Relaxed structures: In3Al2P5

In In3Al2P5, one Al atom in 6 (site 1 of 2) was replaced by Sn or Pb. All runs used one cell of 30 atoms, in which the atoms and the lattice relaxed.

In3Al2P5 (Cm), relaxed in r2SCAN (VASP):
{"group": "Cm", "cell": {"a": 7.015, "b": 4.051, "c": 16.74, "beta": 98.03}, "sites": [["Al", "2a", 0.1977, 0, 0.5929], ["Al", "2a", 0.3022, 0.5, 0.4067], ["In", "2a", 0.0967, 0.5, 0.7902], ["In", "2a", 0.403, 0, 0.2088], ["In", "2a", 0.4999, 0.5, 0.9997], ["P", "2a", 0.0453, 0.5, 0.6356], ["P", "2a", 0.1498, 0, 0.4497], ["P", "2a", 0.255, 0.5, 0.2647], ["P", "2a", 0.3518, 0, 0.0555], ["P", "2a", 0.4487, 0.5, 0.8462]]}

Sn substituting for Al (site 1 of 2) in In3Al2P5 (Cm), 1 in 6, spin-polarized, relaxed in r2SCAN (VASP):
30
Lattice="6.1377 -3.5436 -0.0004 -6.1373 -3.5429 0.0002 2.0468 -1.1817 -16.5271" pbc="T T T"
In 2.047 -8.258 -16.521
In 0.009 -4.73 -16.518
In 4.084 -4.73 -16.521
P 2.048 -5.906 -15.603
P 0.001 -2.362 -15.629
P 4.092 -2.363 -15.629
In 2.048 -5.907 -13.062
In 0.001 -2.361 -13.081
In 4.091 -2.364 -13.081
P -2.039 -3.547 -12.175
P 2.044 -3.542 -12.176
P 6.135 -3.543 -12.176
Al 6.136 -3.556 -9.821
Al -2.054 -3.538 -9.82
Al 2.056 -3.536 -9.821
P 0.001 -4.725 -9.157
P -4.091 -4.723 -9.134
P 4.091 -4.725 -9.134
Al 4.094 -4.725 -6.767
Al 2.047 -1.183 -6.767
Sn 0.003 -4.726 -6.57
P 2.255 -6.026 -5.995
P 3.887 -2.482 -5.995
P 0.002 -2.125 -5.995
In 2.076 -5.923 -3.442
In 4.06 -2.379 -3.441
In -0.001 -2.327 -3.441
P -0.001 -7.058 -2.543
P -2.023 -3.556 -2.541
P 2.021 -3.557 -2.543

Sn substituting for Al (site 1 of 2) in In3Al2P5 (Cm), 1 in 6, spin-polarized, relaxed in PBEsol (Quantum ESPRESSO):
30
Lattice="6.1197 -3.5332 -0.0004 -6.1193 -3.5324 0.0002 2.0407 -1.1782 -16.4672" pbc="T T T"
In 2.041 -8.234 -16.46
In 0.009 -4.716 -16.457
In 4.072 -4.716 -16.46
P 0.001 -2.355 -15.573
P 4.08 -2.357 -15.574
P 2.042 -5.889 -15.547
In 2.043 -5.89 -13.013
In 0.001 -2.353 -13.034
In 4.078 -2.357 -13.034
P -2.033 -3.537 -12.134
P 2.037 -3.531 -12.135
P 6.117 -3.532 -12.135
Al -2.048 -3.528 -9.778
Al 2.05 -3.525 -9.778
Al 6.118 -3.545 -9.779
P -4.08 -4.709 -9.107
P 0.001 -4.711 -9.131
P 4.079 -4.711 -9.107
Al 4.083 -4.711 -6.743
Al 2.042 -1.181 -6.743
Sn 0.004 -4.713 -6.551
P 2.236 -6.002 -5.972
P 3.89 -2.468 -5.971
P 0.002 -2.134 -5.971
In 2.067 -5.904 -3.427
In 4.05 -2.37 -3.426
In -0.002 -2.322 -3.425
P -0.001 -7.038 -2.533
P -2.019 -3.545 -2.53
P 2.015 -3.545 -2.533

Pb substituting for Al (site 1 of 2) in In3Al2P5 (Cm), 1 in 6, spin-polarized, relaxed in r2SCAN (VASP):
30
Lattice="6.1478 -3.5494 -0.0003 -6.1473 -3.5486 0.0002 2.0499 -1.1835 -16.6049" pbc="T T T"
In 2.05 -8.267 -16.588
In 0.013 -4.739 -16.594
In 4.087 -4.74 -16.588
P -2.047 -5.914 -15.708
P 2.048 -5.914 -15.67
P 0.001 -2.368 -15.708
In -2.044 -5.913 -13.157
In 0.001 -2.371 -13.157
In 2.046 -5.913 -13.129
P 6.144 -3.559 -12.252
P -2.05 -3.548 -12.252
P 2.056 -3.541 -12.252
Al 6.146 -3.562 -9.896
Al -2.057 -3.544 -9.896
Al 2.059 -3.541 -9.895
P 0.001 -4.733 -9.296
P -4.098 -4.73 -9.177
P 4.097 -4.733 -9.178
Al 4.101 -4.733 -6.797
Al 2.051 -1.185 -6.797
Pb 0.002 -4.733 -6.607
P 2.332 -6.078 -5.979
P 3.817 -2.53 -5.978
P 0.002 -2.041 -5.978
In 2.092 -5.94 -3.435
In 4.054 -2.392 -3.433
In 0.001 -2.315 -3.433
P 0 -7.058 -2.534
P -2.015 -3.568 -2.538
P 2.015 -3.569 -2.534

Pb substituting for Al (site 1 of 2) in In3Al2P5 (Cm), 1 in 6, spin-polarized, relaxed in PBEsol (Quantum ESPRESSO):
30
Lattice="6.1302 -3.5393 -0.0002 -6.1298 -3.5386 0.0001 2.0438 -1.18 -16.544" pbc="T T T"
In 2.044 -8.244 -16.527
In 0.013 -4.726 -16.533
In 4.075 -4.726 -16.527
P -2.041 -5.898 -15.651
P 0.001 -2.361 -15.651
P 2.042 -5.897 -15.612
In -2.039 -5.896 -13.111
In 2.04 -5.896 -13.08
In 0.001 -2.364 -13.111
P -2.043 -3.539 -12.212
P 2.049 -3.531 -12.211
P 6.126 -3.548 -12.211
Al 6.127 -3.552 -9.854
Al -2.052 -3.534 -9.854
Al 2.054 -3.53 -9.854
P 0.001 -4.719 -9.265
P -4.087 -4.716 -9.149
P 4.085 -4.72 -9.149
Al 4.089 -4.72 -6.772
Al 2.045 -1.182 -6.772
Pb 0.002 -4.72 -6.585
P 2.311 -6.053 -5.956
P 3.821 -2.516 -5.954
P 0.002 -2.051 -5.954
In 2.084 -5.922 -3.42
In 4.044 -2.384 -3.418
In 0 -2.31 -3.418
P 0 -7.038 -2.524
P -2.011 -3.558 -2.528
P 2.009 -3.558 -2.524
